Relaxed structures from a DFT study of Rh on In's site in InAs (F-43m)

They can include metastable forms and reference structures, such as a clean host or a free molecule. Learned potentials proposed many of the starting structures, and made any amorphous part.

A periodic cell (As27In26Rh), relaxed in r2SCAN+rVV10:
54
Lattice="9.1235 0 -9.1235 0 9.1235 -9.1235 9.1235 9.1235 0" pbc="T T T"
As 16.905 16.936 -16.909
As 10.603 10.397 -16.751
As 13.699 13.708 -16.745
In 9.133 6.175 -15.243
In 9.174 12.098 -15.212
In 15.217 12.194 -15.216
In 12.172 15.204 -15.202
In 12.216 9.127 -15.148
As 10.669 7.595 -13.655
As 7.616 10.64 -13.659
As 13.683 10.697 -13.687
As 10.635 13.709 -13.668
As 16.742 13.706 -13.696
As 13.687 16.743 -13.683
In 6.092 12.186 -12.15
In 15.202 15.204 -12.162
In 9.134 9.111 -12.144
In 12.16 12.194 -12.149
As 13.654 7.59 -10.669
As 10.624 4.476 -10.623
As 7.613 7.58 -10.632
As 16.751 10.37 -10.632
As 4.582 10.638 -10.628
As 10.641 10.653 -10.639
As 7.609 13.715 -10.642
As 13.676 13.705 -10.617
As 10.456 16.934 -10.468
In 15.235 12.085 -9.157
Rh 9.116 0.16 -9.131
In 9.124 6.041 -9.121
In 2.995 6.176 -9.105
In 15.251 6.173 -9.131
In 6.101 9.111 -9.113
In 12.147 9.109 -9.133
In 3.021 12.092 -9.074
In 9.123 12.185 -9.124
As 7.625 4.477 -7.618
As 4.588 7.598 -7.576
As 10.635 7.578 -7.613
As 13.663 10.635 -7.615
As 7.607 10.653 -7.608
As 10.638 13.71 -7.604
In 6.122 0.044 -6.114
In 3.038 3.064 -6.088
In 6.105 6.026 -6.109
In 9.115 9.11 -6.101
As 4.562 4.55 -4.559
As 7.58 7.587 -4.597
As 10.634 10.637 -4.588
In 6.015 9.105 -3.115
In 3.005 0.044 -3.003
In 3.014 6.026 -3.014
In 9.123 6.171 -3.004
In 9.088 12.09 -3.023

A periodic cell (As27In26Rh, atomic moments summing to 1.4 μB), relaxed in r2SCAN+rVV10:
54
Lattice="9.1235 0 -9.1235 0 9.1235 -9.1235 9.1235 9.1235 0" pbc="T T T"
As 10.492 10.508 -16.872
As 16.872 16.795 -16.861
As 13.677 13.69 -16.727
In 12.122 9.172 -15.245
In 15.197 12.171 -15.203
As 10.655 7.606 -13.692
As 7.623 10.642 -13.686
As 13.683 10.643 -13.688
As 10.648 13.69 -13.69
As 16.717 13.691 -13.682
As 13.683 16.763 -13.685
In 6.075 6.102 -12.167
In 9.136 9.116 -12.161
In 6.079 12.157 -12.167
In 12.17 12.17 -12.171
In 9.105 3.035 -12.133
In 15.244 9.171 -12.128
As 13.699 7.609 -10.65
As 10.648 4.565 -10.649
As 7.606 7.604 -10.64
As 4.558 10.64 -10.624
As 10.649 10.645 -10.646
As 7.6 13.666 -10.648
As 13.687 13.692 -10.646
As 16.867 10.52 -10.509
As 10.502 16.798 -10.503
In 6.117 3.032 -9.137
In 12.126 3.026 -9.106
In 3.02 6.1 -9.107
In 9.124 6.079 -9.122
In 6.085 9.116 -9.111
In 12.165 9.115 -9.132
In 9.126 12.16 -9.121
In 6.107 15.222 -9.129
Rh 9.115 18.203 -9.129
As 7.599 4.565 -7.597
As 4.552 7.608 -7.591
As 10.641 7.603 -7.606
As 7.599 10.645 -7.599
As 13.692 10.639 -7.622
As 10.651 13.664 -7.593
In 6.14 0.025 -6.131
In 3.053 3.031 -6.073
In 9.144 3.029 -6.115
In 0.012 6.096 -6.094
In 6.077 6.095 -6.07
In 12.171 6.098 -6.077
In 9.114 9.116 -6.083
As 4.564 4.553 -4.56
As 10.623 10.643 -4.559
As 7.596 7.608 -4.549
In 2.986 0.028 -2.987
In 3.055 6.094 -3.045
In 9.119 6.096 -3.021

A periodic cell (As27In26Rh, charge +2), relaxed in r2SCAN+rVV10:
54
Lattice="9.1235 0 -9.1235 0 9.1235 -9.1235 9.1235 9.1235 0" pbc="T T T"
As 10.455 10.474 -16.917
As 16.811 16.852 -16.831
As 13.662 13.653 -16.739
As 10.634 7.606 -13.681
As 7.596 10.624 -13.663
As 13.674 10.654 -13.696
As 10.632 13.654 -13.706
As 16.715 13.66 -13.686
As 13.673 16.684 -13.695
In 6.086 6.071 -12.158
In 12.145 12.152 -12.164
In 9.12 9.112 -12.145
As 10.632 4.572 -10.653
As 7.598 7.589 -10.65
As 4.583 10.623 -10.651
As 13.683 13.659 -10.654
As 13.662 7.609 -10.648
As 10.632 10.64 -10.647
As 7.608 13.686 -10.639
As 10.539 16.853 -10.555
As 16.887 10.489 -10.477
In 6.085 3.024 -9.074
In 3.032 6.098 -9.101
In 9.117 6.091 -9.13
In 6.103 9.113 -9.127
In 12.132 9.114 -9.13
In 9.116 12.151 -9.131
Rh 9.106 18.16 -9.138
As 7.595 4.573 -7.611
As 4.567 7.607 -7.614
As 10.633 7.589 -7.612
As 7.599 10.64 -7.615
As 13.649 10.627 -7.612
As 10.621 13.684 -7.623
In 6.058 0.046 -6.072
In 9.061 3.013 -6.105
In 3.028 3.066 -6.094
In 0.018 6.098 -6.089
In 6.061 6.082 -6.071
In 12.142 6.062 -6.104
In 3.012 9.106 -6.112
In 9.114 9.114 -6.114
In 6.083 12.153 -6.101
As 4.554 4.549 -4.57
As 7.596 7.61 -4.581
As 10.633 10.628 -4.597
In 3.049 0.046 -3.065
In 3.051 6.08 -3.063
In 0.042 3.021 -3.037
In 6.081 3.067 -3.041
In 9.093 6.097 -3.05
In 6.094 9.11 -3.026
In 3.016 3.014 -0.067
In 6.075 6.096 -0.034

A periodic cell (As27In26Rh, charge -2), relaxed in r2SCAN+rVV10:
54
Lattice="9.1235 0 -9.1235 0 9.1235 -9.1235 9.1235 9.1235 0" pbc="T T T"
In 12.097 12.163 -18.148
As 10.487 10.504 -16.86
As 16.978 16.779 -16.911
As 13.686 13.721 -16.718
In 6.231 9.118 -15.311
In 9.23 12.172 -15.251
In 12.102 9.224 -15.246
In 15.177 12.181 -15.183
In 12.203 15.252 -15.174
As 10.66 7.599 -13.703
As 13.69 10.624 -13.679
As 7.645 10.67 -13.708
As 10.673 13.72 -13.679
As 16.703 13.719 -13.681
As 13.691 16.847 -13.68
In 9.14 9.123 -12.18
In 6.069 12.132 -12.163
In 12.2 12.181 -12.18
In 15.176 15.25 -12.185
In 12.183 6.119 -12.141
In 15.284 9.226 -12.107
In 18.163 12.176 -12.112
In 9.147 15.211 -12.119
In 12.037 18.236 -12.035
As 10.651 4.566 -10.645
As 7.6 7.62 -10.64
As 13.749 7.612 -10.638
As 10.668 10.643 -10.65
As 4.515 10.657 -10.606
As 7.595 13.648 -10.65
As 13.692 13.717 -10.643
As 16.896 10.515 -10.503
As 10.42 16.775 -10.429
In 15.285 12.164 -9.204
In 9.127 6.086 -9.119
Rh 0.004 9.117 -9.121
In 6.05 9.122 -9.106
In 12.209 9.126 -9.125
In 9.131 12.154 -9.114
In 6.157 15.229 -9.087
In 12.111 15.216 -9.128
As 7.609 4.565 -7.589
As 4.517 7.608 -7.587
As 10.653 7.621 -7.599
As 7.588 10.642 -7.586
As 13.749 10.655 -7.625
As 10.672 13.634 -7.571
In 3.082 3.001 -6.052
In 6.087 6.117 -6.081
In 9.12 9.124 -6.052
In 9.125 15.202 -6.105
As 4.572 4.567 -4.55
As 7.605 7.602 -4.523
As 10.619 10.662 -4.519

A periodic cell (As27In26Rh, charge -2, atomic moments summing to 1.5 μB), relaxed in r2SCAN+rVV10:
54
Lattice="9.1235 0 -9.1235 0 9.1235 -9.1235 9.1235 9.1235 0" pbc="T T T"
In 12.134 12.096 -18.179
In 15.262 15.279 -18.189
As 16.878 16.907 -16.886
As 10.561 10.484 -16.804
As 13.69 13.689 -16.744
In 18.188 15.284 -15.261
In 12.153 9.173 -15.215
In 9.19 12.096 -15.232
In 15.196 12.183 -15.193
In 12.172 15.184 -15.2
In 15.251 18.211 -15.248
As 10.649 7.595 -13.694
As 7.595 10.643 -13.685
As 13.684 10.645 -13.686
As 10.631 13.687 -13.682
As 16.745 13.688 -13.685
As 13.687 16.724 -13.684
In 9.126 9.117 -12.172
In 15.213 9.168 -12.157
In 12.177 12.181 -12.174
In 15.201 15.184 -12.166
In 12.146 6.075 -12.144
In 18.19 12.092 -12.128
In 6.096 12.182 -12.148
In 9.186 15.277 -12.115
In 12.121 18.211 -12.12
As 10.642 4.502 -10.639
As 7.607 7.585 -10.637
As 13.693 7.594 -10.649
As 16.808 10.468 -10.565
As 4.559 10.642 -10.65
As 10.642 10.647 -10.644
As 7.607 13.726 -10.643
As 13.684 13.686 -10.622
As 10.483 16.903 -10.496
In 15.245 12.092 -9.177
In 12.106 15.282 -9.18
Rh 9.128 0.104 -9.123
In 9.124 6.037 -9.121
In 6.072 9.118 -9.119
In 12.174 9.118 -9.126
In 9.122 12.193 -9.124
As 7.607 4.503 -7.602
As 4.551 7.594 -7.597
As 10.639 7.586 -7.607
As 7.602 10.647 -7.603
As 13.684 10.642 -7.594
As 10.638 13.724 -7.606
In 3.031 3.064 -6.091
In 6.101 6.075 -6.099
In 9.119 9.117 -6.072
As 4.562 4.567 -4.559
As 7.596 7.594 -4.553
As 10.651 10.642 -4.563

A periodic cell (As27In26Rh, charge -4), relaxed in r2SCAN+rVV10:
54
Lattice="9.1235 0 -9.1235 0 9.1235 -9.1235 9.1235 9.1235 0" pbc="T T T"
In 12.078 12.055 -18.14
In 15.261 15.295 -18.122
As 10.414 10.398 -16.958
As 13.667 13.655 -16.765
As 16.794 16.944 -16.796
In 12.081 9.249 -15.296
In 9.224 12.052 -15.297
In 18.125 15.292 -15.265
In 15.174 12.19 -15.167
In 12.149 15.132 -15.219
In 15.182 18.2 -15.187
As 10.636 7.615 -13.727
As 13.682 10.606 -13.688
As 7.577 10.671 -13.693
As 10.597 13.656 -13.709
As 16.77 13.656 -13.662
As 13.689 16.626 -13.687
In 9.119 9.133 -12.196
In 12.195 12.19 -12.205
In 15.225 15.136 -12.151
In 12.197 18.196 -12.184
In 12.142 6.127 -12.141
In 15.286 9.254 -12.072
In 18.15 12.049 -12.073
In 6.116 12.229 -12.13
In 9.244 15.295 -12.106
As 10.655 4.514 -10.654
As 4.559 10.673 -10.663
As 7.608 7.592 -10.642
As 13.72 7.617 -10.634
As 10.644 10.659 -10.649
As 13.707 13.655 -10.612
As 7.621 13.785 -10.622
As 10.581 16.939 -10.579
As 16.952 10.402 -10.41
In 15.289 12.054 -9.22
In 12.114 15.287 -9.247
In 9.123 6.023 -9.121
In 6.06 9.134 -9.126
In 12.188 9.134 -9.116
In 9.126 12.215 -9.121
Rh 9.127 18.072 -9.127
As 7.586 4.516 -7.589
As 4.525 7.614 -7.613
As 10.638 7.59 -7.604
As 7.604 10.658 -7.597
As 13.683 10.674 -7.578
As 10.629 13.784 -7.621
In 3.01 3.107 -6.105
In 6.103 6.128 -6.095
In 9.131 9.133 -6.047
As 4.561 4.604 -4.557
As 7.607 7.62 -4.517
As 10.672 10.669 -4.549

A periodic cell (As27In26Rh, charge -3, atomic moments summing to 0.7 μB), relaxed in r2SCAN+rVV10:
54
Lattice="9.1235 0 -9.1235 0 9.1235 -9.1235 9.1235 9.1235 0" pbc="T T T"
In 12.098 12.111 -18.157
In 15.264 15.247 -18.166
As 10.478 10.481 -16.885
As 16.897 16.852 -16.887
As 13.676 13.679 -16.736
In 12.095 9.213 -15.271
In 9.21 12.113 -15.269
In 18.172 15.241 -15.257
In 15.278 18.195 -15.274
In 15.173 12.17 -15.176
In 12.178 15.189 -15.193
As 10.636 7.598 -13.721
As 13.682 10.599 -13.688
As 7.602 10.656 -13.711
As 10.636 13.679 -13.697
As 16.728 13.681 -13.677
As 13.686 16.748 -13.687
In 9.126 9.126 -12.191
In 6.085 12.17 -12.157
In 12.193 12.17 -12.198
In 15.194 15.193 -12.177
In 12.155 6.119 -12.146
In 15.272 9.217 -12.097
In 18.163 12.116 -12.105
In 9.204 15.244 -12.111
In 12.096 18.193 -12.095
As 10.65 4.536 -10.65
As 10.649 10.648 -10.651
As 7.602 7.601 -10.645
As 13.726 7.603 -10.634
As 4.534 10.653 -10.642
As 7.599 13.708 -10.648
As 13.692 13.681 -10.641
As 16.887 10.492 -10.489
As 10.479 16.85 -10.481
In 15.268 12.116 -9.208
In 12.111 15.243 -9.199
In 9.123 6.05 -9.121
In 6.058 9.126 -9.118
In 12.19 9.127 -9.123
In 9.126 12.193 -9.121
As 7.592 4.537 -7.593
As 4.522 7.601 -7.61
As 10.644 7.6 -7.602
As 7.598 10.648 -7.596
As 13.714 10.655 -7.603
As 10.653 13.704 -7.594
In 3.047 3.047 -6.078
In 6.096 6.122 -6.09
In 9.122 9.126 -6.052
As 4.565 4.586 -4.557
As 7.611 7.603 -4.519
As 10.646 10.655 -4.534
Rh 9.122 9.116 -0.004

A periodic cell (As27In26Rh, charge -1, atomic moments summing to 0.7 μB), relaxed in r2SCAN+rVV10:
54
Lattice="9.1235 0 -9.1235 0 9.1235 -9.1235 9.1235 9.1235 0" pbc="T T T"
In 12.134 12.132 -18.17
In 15.267 15.258 -18.231
As 16.936 16.853 -16.912
As 10.557 10.481 -16.793
As 13.698 13.717 -16.726
In 6.18 9.141 -15.27
In 9.128 6.135 -15.235
In 12.16 9.182 -15.195
In 9.204 12.141 -15.218
In 15.202 12.19 -15.194
In 12.191 15.23 -15.186
As 10.668 7.602 -13.676
As 7.633 10.655 -13.679
As 13.691 10.664 -13.679
As 10.661 13.717 -13.668
As 16.73 13.716 -13.684
As 13.692 16.795 -13.676
In 6.072 6.107 -12.167
In 9.144 9.123 -12.156
In 15.217 9.175 -12.164
In 6.079 12.158 -12.156
In 12.185 12.19 -12.158
In 12.163 6.077 -12.136
In 18.195 12.138 -12.128
In 9.136 15.249 -12.126
As 13.707 7.603 -10.651
As 10.644 4.524 -10.629
As 7.614 7.604 -10.631
As 16.824 10.464 -10.564
As 4.551 10.645 -10.616
As 10.66 10.652 -10.637
As 7.603 13.679 -10.647
As 13.688 13.715 -10.623
As 10.435 16.849 -10.457
In 15.261 12.129 -9.17
Rh 9.133 0.081 -9.117
In 2.991 6.141 -9.118
In 9.133 6.066 -9.115
In 6.08 9.119 -9.105
In 12.186 9.119 -9.126
In 9.13 12.175 -9.114
As 7.623 4.525 -7.597
As 4.553 7.608 -7.579
As 10.65 7.604 -7.602
As 13.708 10.646 -7.613
As 7.601 10.65 -7.593
As 10.657 13.679 -7.584
In 3.063 3.039 -6.068
In 6.099 6.077 -6.093
In 9.12 9.119 -6.073
As 4.57 4.563 -4.552
As 7.593 7.6 -4.556
As 10.63 10.653 -4.554
In 2.958 0.017 -2.956

A periodic cell (As27In26Rh, charge -1, atomic moments summing to 2.1 μB), relaxed in r2SCAN+rVV10:
54
Lattice="9.1235 0 -9.1235 0 9.1235 -9.1235 9.1235 9.1235 0" pbc="T T T"
In 12.128 12.128 -18.217
In 15.24 15.253 -18.202
As 10.507 10.515 -16.867
As 16.82 16.844 -16.804
As 13.68 13.679 -16.731
In 9.097 6.129 -15.222
In 6.111 9.124 -15.213
In 12.126 9.179 -15.243
In 9.159 12.126 -15.243
In 15.203 12.181 -15.189
In 12.172 15.202 -15.2
As 10.652 7.615 -13.688
As 13.69 10.642 -13.68
As 7.609 10.656 -13.676
As 10.642 13.68 -13.691
As 16.742 13.682 -13.668
As 13.691 16.725 -13.679
In 6.089 6.08 -12.157
In 12.177 6.106 -12.156
In 9.134 9.131 -12.159
In 12.182 12.182 -12.166
In 9.107 3.008 -12.114
In 3.029 9.124 -12.137
In 15.257 9.183 -12.111
In 6.103 12.192 -12.144
In 9.171 15.251 -12.13
As 10.657 4.562 -10.645
As 7.612 7.605 -10.635
As 13.705 7.617 -10.636
As 4.571 10.655 -10.641
As 10.653 10.655 -10.636
As 7.618 13.719 -10.628
As 13.703 13.682 -10.626
As 16.873 10.526 -10.494
As 10.566 16.843 -10.547
In 6.132 3.009 -9.134
In 3.024 6.128 -9.146
In 9.132 6.073 -9.116
In 6.084 9.13 -9.114
In 12.18 9.133 -9.114
In 9.132 12.184 -9.112
Rh 9.126 18.195 -9.119
As 7.605 4.562 -7.587
As 4.56 7.614 -7.593
As 10.647 7.607 -7.599
As 7.607 10.654 -7.595
As 13.691 10.657 -7.589
As 10.646 13.716 -7.598
In 3.042 3.07 -6.078
In 6.093 6.105 -6.069
In 9.129 9.132 -6.068
As 4.572 4.573 -4.551
As 10.653 10.656 -4.554
As 7.611 7.617 -4.538

A periodic cell (As27In26Rh, charge +1, atomic moments summing to 0.7 μB), relaxed in r2SCAN+rVV10:
54
Lattice="9.1235 0 -9.1235 0 9.1235 -9.1235 9.1235 9.1235 0" pbc="T T T"
As 16.834 16.866 -16.864
As 10.517 10.445 -16.847
As 13.677 13.671 -16.744
In 9.133 6.128 -15.224
In 12.158 9.13 -15.21
In 9.114 12.116 -15.227
As 10.646 7.605 -13.677
As 7.6 10.631 -13.669
As 13.675 10.663 -13.694
As 10.631 13.673 -13.691
As 16.724 13.673 -13.695
As 13.676 16.703 -13.694
In 9.119 9.11 -12.15
In 12.149 12.163 -12.162
In 15.204 15.19 -12.163
As 13.657 7.602 -10.663
As 10.63 4.528 -10.643
As 7.6 7.58 -10.647
As 4.575 10.628 -10.646
As 10.63 10.642 -10.647
As 7.601 13.696 -10.648
As 13.675 13.673 -10.641
As 16.824 10.436 -10.548
As 10.504 16.866 -10.536
In 15.209 6.121 -9.151
In 3.017 6.129 -9.107
In 9.117 6.065 -9.13
In 6.096 9.109 -9.127
In 12.135 9.109 -9.135
In 3.014 12.114 -9.136
In 15.219 12.119 -9.112
In 9.111 12.165 -9.133
As 7.605 4.529 -7.614
As 4.57 7.606 -7.599
As 10.632 7.58 -7.614
As 7.598 10.641 -7.615
As 13.65 10.63 -7.616
As 10.623 13.696 -7.621
In 6.08 0.042 -6.093
In 3.027 3.067 -6.095
In 6.076 6.061 -6.091
In 12.152 6.063 -6.097
In 9.111 9.108 -6.111
In 6.082 12.163 -6.098
As 4.553 4.551 -4.569
As 7.583 7.601 -4.588
As 10.63 10.63 -4.596
In 6.063 9.118 -3.061
In 3.028 0.04 -3.045
In 6.079 3.061 -3.042
In 3.031 6.061 -3.046
In 9.102 6.12 -3.042
In 9.13 12.119 -3.03
Rh 9.108 9.109 -0.014

A periodic cell (As64In63Rh), relaxed in r2SCAN+rVV10:
128
Lattice="-12.1647 0 12.1647 0 12.1647 12.1647 -12.1647 12.1647 0" pbc="T T T"
In -2.978 0.036 2.985
In -3.019 6.031 3.016
In -9.132 6.104 3.032
In -6.066 9.1 3.04
In -12.155 9.23 2.99
In -12.118 15.125 3.01
As -4.559 4.548 4.559
As -7.599 7.597 4.566
As -10.614 10.644 4.585
As -13.667 13.682 4.577
In -6.082 0.011 6.082
In -6.083 6.069 6.081
In -15.195 9.138 6.083
In -9.124 9.099 6.101
In -3.042 9.095 6.057
In -12.146 12.157 6.096
In -6.085 12.152 6.078
In -15.195 15.214 6.089
As -7.606 4.548 7.605
As -10.645 7.578 7.623
As -4.567 7.596 7.596
As -13.674 10.645 7.617
As -7.604 10.634 7.603
As -16.721 13.688 7.61
As -10.638 13.694 7.611
As -13.677 16.739 7.612
In -9.149 6.031 9.145
In -3.033 6.104 9.131
In -18.248 9.139 9.136
In -12.162 9.111 9.133
In -6.104 9.096 9.122
In -15.197 12.167 9.132
In -9.121 12.163 9.121
In -18.244 15.213 9.135
In -12.158 15.215 9.131
In -9.183 0.035 9.182
As -7.626 7.575 10.645
As -10.642 10.643 10.643
As -4.583 10.643 10.608
As -13.68 13.692 10.649
As -7.609 13.693 10.639
As -13.681 19.802 10.643
As -10.664 4.484 10.661
As -13.676 7.583 10.652
As -16.712 10.646 10.656
As -19.757 13.679 10.663
As -16.717 16.738 10.651
As -10.648 16.746 10.65
In -2.979 9.233 12.146
In -6.092 12.156 12.144
In -2.999 15.118 12.123
Rh -12.169 0.194 12.16
In -12.165 6.041 12.164
In -15.195 9.111 12.167
In -9.133 9.112 12.163
In -21.347 9.232 12.178
In -18.236 12.157 12.183
In -12.164 12.163 12.165
In -21.33 15.119 12.209
In -15.198 15.215 12.171
In -9.129 15.215 12.16
In -18.239 18.26 12.175
In -12.163 18.282 12.165
As -13.483 23.026 13.491
As -13.665 4.484 13.668
As -16.706 7.579 13.685
As -10.65 7.581 13.677
As -19.749 10.647 13.716
As -13.685 10.643 13.686
As -7.614 10.645 13.674
As -22.828 13.433 13.677
As -16.719 13.694 13.69
As -10.648 13.691 13.68
As -4.571 13.676 13.668
As -19.783 16.706 13.685
As -13.679 16.746 13.679
As -7.61 16.738 13.68
As -16.685 19.828 13.663
As -10.647 19.806 13.686
In -12.165 9.111 15.195
In -6.076 9.142 15.195
In -15.207 12.163 15.207
In -9.13 12.167 15.197
In -18.23 15.222 15.215
In -12.168 15.215 15.198
In -6.084 15.212 15.193
In -21.282 18.25 15.211
In -15.192 18.284 15.194
In -21.217 12.174 15.283
As -13.683 7.574 16.702
As -16.726 10.634 16.723
As -10.653 10.644 16.713
As -13.689 13.693 16.717
As -7.607 13.688 16.719
As -22.804 16.71 16.716
As -10.65 16.739 16.718
As -16.712 16.765 16.716
As -19.76 19.785 16.729
As -13.667 19.824 16.692
As -16.689 22.829 16.695
As -19.728 13.722 16.766
In -9.13 9.141 18.249
In -12.183 12.157 18.233
In -15.211 15.219 18.232
In -9.133 15.213 18.24
In -18.244 18.262 18.25
In -12.176 18.26 18.241
In -21.276 15.223 18.267
In -24.317 18.262 18.255
As -13.717 10.64 19.739
As -16.768 13.717 19.723
As -10.659 13.678 19.752
As -13.686 16.708 19.78
As -19.773 16.765 19.784
As -22.824 19.826 19.806
As -16.727 19.783 19.77
As -19.799 22.829 19.803
In -15.28 12.169 21.206
In -12.176 9.231 21.341
In -12.205 15.124 21.317
In -18.257 15.218 21.284
In -15.207 18.246 21.287
In -21.297 18.284 21.303
As -13.668 13.437 22.811
As -16.708 16.704 22.81
As -19.803 19.826 22.83
As -23.009 23.027 23.004
In -18.251 18.258 24.318

A periodic cell (As64In63Rh, charge +1, atomic moments summing to 0.7 μB), relaxed in r2SCAN+rVV10:
128
Lattice="-12.1647 0 12.1647 0 12.1647 12.1647 -12.1647 12.1647 0" pbc="T T T"
In -3.017 0.04 3.019
In -6.093 3.059 3.04
In -9.127 6.101 3.04
In -3.037 6.072 3.038
In -6.074 9.12 3.049
In -12.149 9.185 3.019
In -12.163 15.159 3.016
As -4.562 4.56 4.562
As -7.602 7.607 4.564
As -10.63 10.654 4.575
As -13.677 13.684 4.579
In -6.082 0.013 6.083
In -9.125 3.06 6.071
In -3.041 3.059 6.093
In -12.168 6.09 6.085
In -6.084 6.086 6.082
In -15.195 9.133 6.095
In -9.117 9.12 6.092
In -3.049 9.119 6.071
In -12.154 12.163 6.102
In -9.12 15.212 6.098
As -7.604 4.56 7.603
As -10.646 7.602 7.611
As -4.564 7.607 7.601
As -13.678 10.649 7.616
As -7.604 10.652 7.603
As -16.721 13.685 7.609
As -10.643 13.693 7.613
As -13.677 16.737 7.612
In -9.148 0.04 9.146
In -6.074 3.058 9.124
In -15.2 6.085 9.13
In -9.129 6.072 9.127
In -3.041 6.098 9.123
In -18.237 9.134 9.136
In -12.161 9.124 9.133
In -6.094 9.119 9.116
In -15.197 12.17 9.133
In -9.125 12.168 9.127
In -12.163 15.212 9.133
In -6.09 15.21 9.127
In -9.132 18.262 9.137
As -13.68 7.603 10.65
As -7.612 7.6 10.647
As -10.645 10.65 10.645
As -4.576 10.655 10.628
As -13.68 13.691 10.649
As -7.613 13.694 10.645
As -13.683 19.788 10.645
As -10.654 4.536 10.653
As -16.713 10.649 10.652
As -19.753 13.682 10.653
As -16.719 16.736 10.652
As -10.65 16.738 10.651
In -3.012 9.188 12.143
Rh -12.166 0.03 12.165
In -18.245 6.091 12.163
In -12.165 6.079 12.165
In -6.084 6.089 12.167
In -15.197 9.125 12.169
In -9.132 9.126 12.162
In -21.317 9.187 12.185
In -18.229 12.162 12.176
In -12.164 12.167 12.165
In -6.1 12.164 12.155
In -21.32 15.156 12.164
In -15.197 15.212 12.167
In -9.131 15.213 12.165
In -3.011 15.159 12.166
In -12.164 18.265 12.166
As -13.542 22.969 13.548
As -22.907 13.496 13.592
As -13.675 4.536 13.678
As -16.718 7.602 13.685
As -10.649 7.603 13.681
As -13.684 10.65 13.685
As -7.614 10.65 13.679
As -19.756 10.655 13.701
As -16.716 13.693 13.687
As -10.649 13.692 13.681
As -4.576 13.684 13.679
As -19.788 16.703 13.689
As -13.678 16.738 13.68
As -7.612 16.739 13.679
As -16.701 19.803 13.679
As -10.648 19.792 13.684
In -9.127 6.088 15.202
In -12.167 9.126 15.198
In -6.09 9.136 15.196
In -21.279 12.174 15.218
In -15.203 12.167 15.205
In -9.132 12.171 15.198
In -18.233 15.212 15.208
In -12.165 15.213 15.199
In -15.194 18.262 15.197
As -13.683 7.6 16.718
As -10.651 10.65 16.716
As -16.726 10.652 16.725
As -19.765 13.709 16.73
As -13.686 13.694 16.717
As -7.607 13.686 16.722
As -22.803 16.705 16.71
As -16.719 16.748 16.724
As -10.652 16.74 16.719
As -19.765 19.771 16.727
As -13.681 19.802 16.706
As -16.704 22.809 16.707
In -12.161 6.09 18.246
In -9.132 9.135 18.237
In -18.248 12.172 18.246
In -12.175 12.165 18.23
In -15.204 15.211 18.238
In -18.244 18.255 18.25
As -13.701 10.654 19.753
As -16.73 13.706 19.764
As -10.651 13.685 19.752
As -19.768 16.748 19.777
As -13.688 16.707 19.787
As -22.813 19.802 19.792
As -16.725 19.771 19.771
As -19.787 22.808 19.79
In -12.184 9.187 21.314
In -15.216 12.174 21.276
In -12.166 15.161 21.314
As -16.706 16.706 22.809
As -19.79 19.804 22.816
As -13.585 13.498 22.905
As -22.95 22.969 22.95

A periodic cell (As64In63Rh), relaxed in r2SCAN+rVV10:
128
Lattice="-12.1647 0 12.1647 0 12.1647 12.1647 -12.1647 12.1647 0" pbc="T T T"
Rh -0.02 0 0.022
In -6.072 3.039 3.031
In -9.119 6.088 3.037
In -3.037 6.073 3.038
In -6.082 9.124 3.04
As -13.676 13.68 4.549
As -4.558 4.558 4.559
As -7.601 7.605 4.561
As -10.644 10.652 4.553
In -6.084 0.008 6.085
In -9.12 3.044 6.075
In -12.159 6.085 6.083
In -6.078 6.081 6.079
In -15.206 9.132 6.087
In -9.121 9.128 6.078
In -12.159 12.17 6.084
In -15.197 15.204 6.076
As -7.6 4.56 7.599
As -10.64 7.605 7.602
As -4.559 7.605 7.601
As -13.68 10.649 7.606
As -7.599 10.648 7.601
As -16.719 13.687 7.603
As -10.64 13.691 7.606
As -13.681 16.728 7.602
In -6.079 3.043 9.121
In -15.206 6.083 9.123
In -9.119 6.079 9.121
In -3.037 6.088 9.122
In -18.255 9.136 9.128
In -12.164 9.123 9.125
In -6.075 9.128 9.123
In -15.2 12.168 9.129
In -9.121 12.167 9.124
In -12.159 15.213 9.128
In -9.171 0.006 9.167
As -10.643 4.556 10.642
As -13.683 7.601 10.644
As -7.599 7.605 10.641
As -16.725 10.649 10.647
As -10.642 10.645 10.643
As -4.549 10.651 10.644
As -19.773 13.691 10.646
As -13.681 13.691 10.647
As -7.601 13.69 10.643
As -16.723 16.73 10.644
As -10.643 16.74 10.646
As -13.689 19.782 10.647
In -18.249 6.089 12.161
In -12.161 6.078 12.162
In -6.082 6.085 12.162
In -15.204 9.123 12.163
In -9.121 9.124 12.164
In -21.332 9.179 12.169
In -18.249 12.172 12.165
In -12.164 12.165 12.165
In -6.076 12.169 12.161
In -21.317 15.182 12.174
In -15.202 15.213 12.168
In -9.125 15.211 12.16
In -12.164 18.265 12.165
In -15.182 21.318 12.18
As -22.935 13.552 13.529
As -13.549 22.915 13.551
As -13.678 4.552 13.679
As -16.724 7.602 13.685
As -10.642 7.601 13.682
As -13.685 10.644 13.685
As -7.601 10.649 13.68
As -19.771 10.657 13.69
As -16.725 13.691 13.685
As -10.645 13.691 13.682
As -4.543 13.68 13.678
As -19.776 16.719 13.684
As -13.684 16.74 13.684
As -7.599 16.728 13.681
As -16.722 19.781 13.687
As -10.646 19.782 13.69
In -9.123 6.082 15.207
In -12.162 9.123 15.202
In -6.085 9.131 15.208
In -21.328 12.187 15.167
In -15.206 12.167 15.204
In -9.125 12.167 15.2
In -24.314 15.167 15.163
In -18.249 15.209 15.207
In -12.168 15.213 15.2
In -15.207 18.257 15.208
In -12.178 21.318 15.186
In -15.164 24.312 15.167
As -13.683 7.602 16.723
As -16.727 10.647 16.726
As -10.646 10.649 16.722
As -19.781 13.687 16.714
As -13.687 13.692 16.722
As -7.6 13.687 16.718
As -22.81 16.713 16.713
As -16.729 16.733 16.727
As -10.643 16.731 16.721
As -19.774 19.776 16.731
As -13.687 19.781 16.724
As -16.714 22.815 16.715
In -12.161 6.088 18.249
In -15.203 9.124 18.245
In -18.245 12.169 18.247
In -12.166 12.172 18.244
In -21.285 15.212 18.247
In -15.208 15.211 18.247
In -18.248 18.258 18.248
In -9.128 9.136 18.253
As -13.688 10.657 19.769
As -16.711 13.687 19.781
As -10.647 13.692 19.768
As -19.77 16.74 19.771
As -13.684 16.719 19.776
As -22.819 19.8 19.79
As -16.731 19.777 19.774
As -19.791 22.826 19.79
In -12.169 9.178 21.33
In -15.163 12.187 21.328
In -18.246 15.212 21.285
In -12.174 15.18 21.316
In -21.29 18.268 21.291
As -16.711 16.714 22.81
As -19.79 19.801 22.82
As -13.528 13.552 22.937
As -22.965 22.967 22.964
In -15.161 15.169 24.314
